Relaxed structures: MoCuAl4

One point defect at a time was put into MoCuAl4: Cu vacancy; Mo vacancy. The perfect cell has 24 atoms. Its lattice was held, and the atoms relaxed.

MoCuAl4 (I4/mmm), relaxed in r2SCAN+D3(BJ) (our DFT code):
{"group": "I4/mmm", "cell": {"a": 6.137, "c": 5.495}, "sites": [["Al", "8f", 0.25, 0.25, 0.25], ["Cu", "2b", 0, 0, 0.5], ["Mo", "2a", 0, 0, 0]]}

MoCuAl4 (I4/mmm), relaxed in LDA (CP2K):
{"group": "I4/mmm", "cell": {"a": 6.091, "c": 5.458}, "sites": [["Al", "8f", 0.25, 0.25, 0.25], ["Cu", "2b", 0, 0, 0.5], ["Mo", "2a", 0, 0, 0]]}

A neutral Cu vacancy in MoCuAl4 (I4/mmm), 24-atom cell, relaxed in r2SCAN (our DFT code):
{"group": "I4/mmm", "cell": {"a": 8.73, "c": 11.024}, "sites": [["Al", "16n", 0, 0.2449, 0.125], ["Al", "16n", 0, 0.2506, 0.3759], ["Cu", "2b", 0, 0, 0.5], ["Cu", "4d", 0, 0.5, 0.25], ["Mo", "4c", 0, 0.5, 0], ["Mo", "4e", 0, 0, 0.2525]]}

A neutral Cu vacancy in MoCuAl4 (I4/mmm), 24-atom cell, relaxed in PBEsol (our DFT code):
{"group": "I4/mmm", "cell": {"a": 8.699, "c": 11.001}, "sites": [["Al", "16n", 0, 0.2444, 0.1244], ["Al", "16n", 0, 0.2508, 0.3758], ["Cu", "2b", 0, 0, 0.5], ["Cu", "4d", 0, 0.5, 0.25], ["Mo", "4c", 0, 0.5, 0], ["Mo", "4e", 0, 0, 0.2529]]}

A neutral Cu vacancy in MoCuAl4 (I4/mmm), 24-atom cell, relaxed in r2SCAN+D3(BJ) (our DFT code):
{"group": "I4/mmm", "cell": {"a": 8.679, "c": 10.989}, "sites": [["Al", "16n", 0, 0.2447, 0.1248], ["Al", "16n", 0, 0.2506, 0.3759], ["Cu", "2b", 0, 0, 0.5], ["Cu", "4d", 0, 0.5, 0.25], ["Mo", "4c", 0, 0.5, 0], ["Mo", "4e", 0, 0, 0.2524]]}

A neutral Cu vacancy in MoCuAl4 (I4/mmm), 24-atom cell, relaxed in LDA (CP2K):
{"group": "I4/mmm", "cell": {"a": 8.614, "c": 10.916}, "sites": [["Al", "16n", 0, 0.2445, 0.1245], ["Al", "16n", 0, 0.2508, 0.3758], ["Cu", "2b", 0, 0, 0.5], ["Cu", "4d", 0, 0.5, 0.25], ["Mo", "4c", 0, 0.5, 0], ["Mo", "4e", 0, 0, 0.2528]]}

A neutral Mo vacancy in MoCuAl4 (I4/mmm), 24-atom cell, relaxed in r2SCAN (our DFT code):
{"group": "I4/mmm", "cell": {"a": 8.73, "c": 11.024}, "sites": [["Al", "16n", 0, 0.2461, 0.1236], ["Al", "16n", 0, 0.2474, 0.3723], ["Cu", "4c", 0, 0.5, 0], ["Cu", "4e", 0, 0, 0.2427], ["Mo", "2b", 0, 0, 0.5], ["Mo", "4d", 0, 0.5, 0.25]]}

A neutral Mo vacancy in MoCuAl4 (I4/mmm), 24-atom cell, relaxed in PBEsol (our DFT code):
{"group": "I4/mmm", "cell": {"a": 8.699, "c": 11.001}, "sites": [["Al", "16n", 0, 0.2449, 0.1232], ["Al", "16n", 0, 0.2481, 0.3729], ["Cu", "4c", 0, 0.5, 0], ["Cu", "4e", 0, 0, 0.2453], ["Mo", "2b", 0, 0, 0.5], ["Mo", "4d", 0, 0.5, 0.25]]}

A neutral Mo vacancy in MoCuAl4 (I4/mmm), 24-atom cell, relaxed in r2SCAN+D3(BJ) (our DFT code):
{"group": "I4/mmm", "cell": {"a": 8.679, "c": 10.989}, "sites": [["Al", "16n", 0, 0.2452, 0.1232], ["Al", "16n", 0, 0.2476, 0.3725], ["Cu", "4c", 0, 0.5, 0], ["Cu", "4e", 0, 0, 0.2436], ["Mo", "2b", 0, 0, 0.5], ["Mo", "4d", 0, 0.5, 0.25]]}

A neutral Mo vacancy in MoCuAl4 (I4/mmm), 24-atom cell, relaxed in LDA (CP2K):
{"group": "I4/mmm", "cell": {"a": 8.614, "c": 10.916}, "sites": [["Al", "16n", 0, 0.2447, 0.123], ["Al", "16n", 0, 0.248, 0.3728], ["Cu", "4c", 0, 0.5, 0], ["Cu", "4e", 0, 0, 0.2447], ["Mo", "2b", 0, 0, 0.5], ["Mo", "4d", 0, 0.5, 0.25]]}
